Relaxed structures: Ti2Si5C7

The amount of P in Ti2Si5C7 was varied, by putting it in place of one Si atom (site 2 of 5) in cells of 56 and 14 atoms. In each cell the atoms and the lattice relaxed.

P substituting for Si (site 2 of 5) in Ti2Si5C7 (R3m), 5% P, relaxed in r2SCAN:
{"group": "R3m", "cell": {"a": 6.267, "c": 54.74}, "sites": [["C", "3a", 0, 0, 0.0363], ["C", "3a", 0, 0, 0.2247], ["C", "3a", 0, 0, 0.3233], ["C", "3a", 0, 0, 0.4581], ["C", "3a", 0, 0, 0.6113], ["C", "3a", 0, 0, 0.7483], ["C", "3a", 0, 0, 0.8463], ["C", "9b", 0.0003, 0.5002, 0.2248], ["C", "9b", 0.1667, 0.3333, 0.9445], ["C", "9b", 0.1668, 0.3335, 0.3691], ["C", "9b", 0.1668, 0.3337, 0.6568], ["C", "9b", 0.1669, 0.3338, 0.7937], ["C", "9b", 0.167, 0.334, 0.1793], ["C", "9b", 0.1704, 0.3408, 0.0816], ["P", "3a", 0, 0, 0.4265], ["Si", "3a", 0, 0, 0.001], ["Si", "3a", 0, 0, 0.19], ["Si", "3a", 0, 0, 0.2882], ["Si", "3a", 0, 0, 0.7134], ["Si", "9b", 0.0002, 0.5001, 0.1902], ["Si", "9b", 0.0046, 0.5023, 0.427], ["Si", "9b", 0.1667, 0.3333, 0.3341], ["Si", "9b", 0.1668, 0.3336, 0.6216], ["Si", "9b", 0.1676, 0.3352, 0.0466], ["Ti", "3a", 0, 0, 0.5731], ["Ti", "3a", 0, 0, 0.8085], ["Ti", "9b", 0.1667, 0.3335, 0.9063], ["Ti", "9b", 0.1671, 0.3341, 0.1413]]}

P substituting for Si (site 2 of 5) in Ti2Si5C7 (R3m), 5% P, relaxed in PBEsol:
{"group": "R3m", "cell": {"a": 6.255, "c": 54.609}, "sites": [["C", "3a", 0, 0, 0.0417], ["C", "3a", 0, 0, 0.1768], ["C", "3a", 0, 0, 0.2753], ["C", "3a", 0, 0, 0.4637], ["C", "3a", 0, 0, 0.6537], ["C", "3a", 0, 0, 0.7517], ["C", "3a", 0, 0, 0.8888], ["C", "9b", 0, 0.5, 0.889], ["C", "9b", 0.0003, 0.5001, 0.4643], ["C", "9b", 0.0004, 0.5002, 0.1767], ["C", "9b", 0.0005, 0.5003, 0.0394], ["C", "9b", 0.0007, 0.5004, 0.6541], ["C", "9b", 0.008, 0.504, 0.7516], ["C", "9b", 0.1668, 0.3337, 0.6084], ["P", "3a", 0, 0, 0.0735], ["Si", "3a", 0, 0, 0.2119], ["Si", "3a", 0, 0, 0.31], ["Si", "3a", 0, 0, 0.4991], ["Si", "3a", 0, 0, 0.7866], ["Si", "9b", 0.0001, 0.5001, 0.4993], ["Si", "9b", 0.0004, 0.5002, 0.2119], ["Si", "9b", 0.0021, 0.501, 0.7868], ["Si", "9b", 0.1667, 0.3335, 0.6432], ["Si", "9b", 0.1688, 0.3376, 0.4063], ["Ti", "3a", 0, 0, 0.6913], ["Ti", "3a", 0, 0, 0.9268], ["Ti", "9b", 0.0002, 0.5001, 0.927], ["Ti", "9b", 0.0011, 0.5005, 0.6919]]}

P substituting for Si (site 2 of 5) in Ti2Si5C7 (R3m), 20% P, spin-polarized, relaxed in r2SCAN:
14
Lattice="1.5564 2.6958 0 -1.5564 2.6958 0 0 -1.7972 18.3916" pbc="T T T"
C 0 3.594 0.548
Si 0 3.594 2.484
C 0 1.797 3.044
Ti 0 1.797 5.15
C 0 3.594 5.971
Si 0 3.594 7.882
C 0 0 8.451
Ti 0 0 10.536
C 0 1.797 11.512
P 0 1.797 13.193
C 0 0 13.926
Si 0 0 15.86
C 0 3.594 16.426
Si 0 3.594 18.358

P substituting for Si (site 2 of 5) in Ti2Si5C7 (R3m), 20% P, spin-polarized, relaxed in PBEsol:
14
Lattice="1.5529 2.6896 0 -1.5529 2.6896 0 0 -1.7931 18.3428" pbc="T T T"
C 0 3.586 0.552
Si 0 3.586 2.484
C 0 1.793 3.046
Ti 0 1.793 5.133
C 0 3.586 5.958
Si 0 3.586 7.862
C 0 0 8.441
Ti 0 0 10.503
C 0 1.793 11.461
P 0 1.793 13.158
C 0 0 13.878
Si 0 0 15.815
C 0 3.586 16.383
Si 0 3.586 18.311
